Relaxed structures: Rb2CaZn2S4

In Rb2CaZn2S4, one Zn atom in 8 was replaced by Al or In. All runs used one cell of 36 atoms, in which the atoms and the lattice relaxed.

Al substituting for Zn in Rb2CaZn2S4 (C2/m), 1 in 8, relaxed in r2SCAN:
36
Lattice="5.0752 2.0333 7.3342 -7.6397 6.1075 0.017 -2.5631 -8.1441 7.3551" pbc="T T T"
Zn -2.662 2.013 0.188
S -0.939 2.043 1.681
Rb -3.084 -0.018 3.345
Rb -3.127 4.017 3.405
Rb 0.55 -0.007 4.007
Rb -7.087 2.04 4.01
S -1.595 -2.035 5.683
S -9.221 0.001 5.684
S -1.576 2.037 5.668
S -5.291 -3.983 6.237
S -5.297 -0.09 6.239
S 2.352 2.045 6.178
S -5.295 4.056 6.197
Zn 0.123 -2.021 7.187
Zn -7.561 0.06 7.231
Zn 0.125 2.025 7.194
Ca -2.532 -4.09 7.34
Ca -2.518 0.031 7.34
Ca 5.054 2.03 7.308
Ca -2.571 4.059 7.35
Al -5.317 -2.037 7.484
Zn 2.414 -0.004 7.481
Zn -5.239 2.059 7.537
S 0.167 -4.055 8.521
S -7.394 -2.042 8.494
S 0.175 -0.002 8.512
S 0.185 4.057 8.513
S -3.667 -2.035 8.964
S 4.125 0.002 9.003
S -3.531 2.02 9.04
Rb 1.989 -2.01 10.68
Rb -5.707 0.045 10.753
Rb -2.048 0.001 11.315
Rb -2.016 -4.084 11.36
S -4.147 -2.044 13.007
Zn -2.491 -2.109 14.556

Al substituting for Zn in Rb2CaZn2S4 (C2/m), 1 in 8, relaxed in PBEsol (doubtful: it relaxed to a cell whose proportions differ from the given one's by over 8%):
36
Lattice="5.0269 2.0134 7.2518 -7.5516 6.0468 0.0065 -2.5233 -8.0627 7.2614" pbc="T T T"
Zn -2.628 1.994 0.18
S -0.917 2.021 1.678
Rb -3.042 -0.018 3.29
Rb -3.084 3.977 3.35
Rb 0.543 -0.007 3.971
Rb -7.007 2.025 3.96
S -1.584 -2.014 5.596
S -9.115 0.001 5.582
S -1.56 2.018 5.579
S -5.214 -3.966 6.131
S -5.22 -0.065 6.133
S 2.338 2.023 6.089
S -5.221 4.019 6.097
Zn 0.126 -2.003 7.101
Zn -7.466 0.057 7.132
Zn 0.13 2.007 7.109
Ca -2.488 -4.052 7.25
Ca 5.006 2.01 7.226
Ca -2.473 0.034 7.252
Ca -2.529 4.02 7.259
Al -5.235 -2.016 7.377
Zn 2.4 -0.005 7.392
Zn -5.163 2.038 7.434
S 0.17 -4.014 8.435
S -7.311 -2.022 8.395
S 0.179 -0.001 8.426
S 0.187 4.016 8.428
S -3.595 -2.014 8.873
S 4.098 0.003 8.917
S -3.47 2.003 8.945
Rb 1.982 -1.991 10.542
Rb -5.625 0.044 10.603
Rb -1.98 -4.048 11.228
Rb -2.01 0.004 11.186
S -4.091 -2.024 12.823
Zn -2.445 -2.084 14.374

Al substituting for Zn in Rb2CaZn2S4 (C2/m), 1 in 8, relaxed in HSE06:
36
Lattice="5.1293 2.0399 7.3825 -7.7002 6.1283 0.0023 -2.5701 -8.1729 7.3901" pbc="T T T"
Zn -2.687 2.022 0.178
S -0.95 2.05 1.676
Rb -3.094 -0.019 3.363
Rb -3.137 4.032 3.426
Rb 0.545 -0.009 4.027
Rb -7.153 2.052 4.008
S -1.592 -2.043 5.728
S -9.275 0 5.715
S -1.573 2.043 5.713
S 2.382 2.051 6.211
S -5.324 4.069 6.217
S -5.317 -3.987 6.262
S -5.322 -0.102 6.264
Zn 0.148 -2.029 7.221
Zn -7.59 0.061 7.247
Zn 0.15 2.032 7.228
Ca -2.544 -4.104 7.377
Ca -2.531 0.029 7.378
Ca 5.105 2.037 7.357
Ca -2.581 4.072 7.387
Al -5.346 -2.045 7.51
Zn 2.441 -0.004 7.518
Zn -5.271 2.065 7.563
S -7.421 -2.049 8.524
S 0.179 -4.071 8.57
S 0.188 -0.003 8.56
S 0.201 4.072 8.562
S -3.695 -2.043 8.99
S 4.164 0.003 9.046
S -3.551 2.027 9.072
Rb 2.032 -2.016 10.746
Rb -5.724 0.044 10.806
Rb -2.027 -4.111 11.412
Rb -2.053 0.004 11.374
S -4.146 -2.053 13.087
Zn -2.466 -2.119 14.622

In substituting for Zn in Rb2CaZn2S4 (C2/m), 1 in 8, spin-polarized, relaxed in r2SCAN:
36
Lattice="5.1343 2.0452 7.3765 -7.6711 6.1423 -0.023 -2.5351 -8.1894 7.3563" pbc="T T T"
Zn -2.678 1.879 0.208
S -0.972 1.994 1.699
Rb -3.115 -0.001 3.394
Rb -3.121 4.077 3.353
Rb 0.542 -0.011 4.029
Rb -7.165 2.131 3.963
S -1.607 -2.031 5.746
S -9.221 -0.004 5.666
S -1.55 2.058 5.713
S -5.308 0.402 6.08
S 2.387 1.952 6.227
S -5.315 4.19 6.224
Zn -7.476 0.087 7.116
In -5.078 -2.053 7.155
Zn 0.12 -2.012 7.228
Zn 0.161 2.038 7.206
Ca -10.162 -2.076 7.339
Ca -2.499 -4.165 7.386
Ca -2.51 0.081 7.4
Ca -2.535 4.11 7.38
Zn 2.449 0.007 7.595
Zn -5.239 2.212 7.57
S -7.414 -2.058 8.399
S 0.186 -4.067 8.557
S 0.191 0.015 8.573
S 0.204 4.06 8.558
S -3.471 -2.05 9.076
S 4.163 0.01 9.085
S -3.54 2.091 9.069
Rb -5.661 0.005 10.707
Rb 2.005 -2.034 10.767
Rb -2.005 -4.183 11.331
Rb -1.993 0.012 11.357
S -4.091 -2.076 13.034
S -0.167 -2.457 13.455
Zn -2.348 -2.165 14.488

In substituting for Zn in Rb2CaZn2S4 (C2/m), 1 in 8, spin-polarized, relaxed in PBEsol (doubtful: it relaxed to a cell whose proportions differ from the given one's by over 8%):
36
Lattice="5.0893 2.0202 7.3027 -7.5875 6.0659 -0.0339 -2.4978 -8.0888 7.272" pbc="T T T"
Ca -7.557 6.039 -0.029
Zn -2.651 1.87 0.192
S -0.961 1.975 1.694
Rb -3.075 0.001 3.335
Rb -3.075 4.029 3.308
Rb -7.09 2.097 3.915
Rb 0.532 -0.011 3.993
S -9.122 -0.008 5.572
S -1.536 2.032 5.629
S -1.608 -2.009 5.666
S -5.231 0.365 5.977
S 2.377 1.937 6.135
S -5.247 4.129 6.118
Zn -7.391 0.064 7.032
In -4.993 -2.027 7.111
Zn 0.122 -1.995 7.144
Zn 0.169 2.018 7.124
Ca -2.452 -4.116 7.308
Ca -2.461 0.079 7.322
Ca -2.498 4.061 7.292
Zn 2.434 0.006 7.502
Zn -5.166 2.171 7.465
S -7.347 -2.032 8.33
S 0.195 -4.028 8.47
S 0.198 0.014 8.487
S 0.207 4.021 8.474
S -3.371 -2.024 9.023
S 4.131 0.008 9.005
S -3.484 2.062 8.977
Rb 1.998 -2.014 10.634
Rb -5.573 0.003 10.577
Rb -1.964 -4.13 11.218
Rb -1.947 0.008 11.248
S -4.039 -2.046 12.868
S -0.139 -2.392 13.282
Zn -2.312 -2.115 14.334

In substituting for Zn in Rb2CaZn2S4 (C2/m), 1 in 8, spin-polarized, relaxed in HSE06:
36
Lattice="5.1815 2.052 7.4123 -7.7234 6.1641 -0.0362 -2.5401 -8.2189 7.3799" pbc="T T T"
Ca -7.674 6.135 -0.025
Zn -2.697 1.892 0.198
S -0.978 2.005 1.695
Rb -3.123 0.001 3.405
Rb -3.126 4.093 3.366
Rb 0.539 -0.011 4.046
Rb -7.213 2.128 3.96
S -9.272 -0.006 5.683
S -1.546 2.067 5.742
S -1.609 -2.039 5.775
S -5.336 0.39 6.088
S -5.343 4.203 6.235
S 2.414 1.96 6.256
Zn -7.51 0.083 7.13
In -5.111 -2.061 7.184
Zn 0.18 2.045 7.238
Zn 0.136 -2.021 7.256
Ca -2.498 -4.18 7.412
Ca -2.511 0.08 7.422
Ca -2.536 4.124 7.406
Zn 2.475 0.005 7.625
Zn -5.266 2.212 7.576
S -7.451 -2.065 8.419
S 0.201 -4.085 8.585
S 0.204 0.014 8.606
S 0.222 4.078 8.588
S -3.49 -2.057 9.09
S 4.204 0.007 9.118
S -3.555 2.095 9.082
Rb -5.676 0.006 10.742
Rb 2.045 -2.047 10.815
Rb -2.002 -4.19 11.371
Rb -2.004 0.011 11.389
S -4.094 -2.083 13.087
S -0.147 -2.452 13.502
Zn -2.332 -2.17 14.538
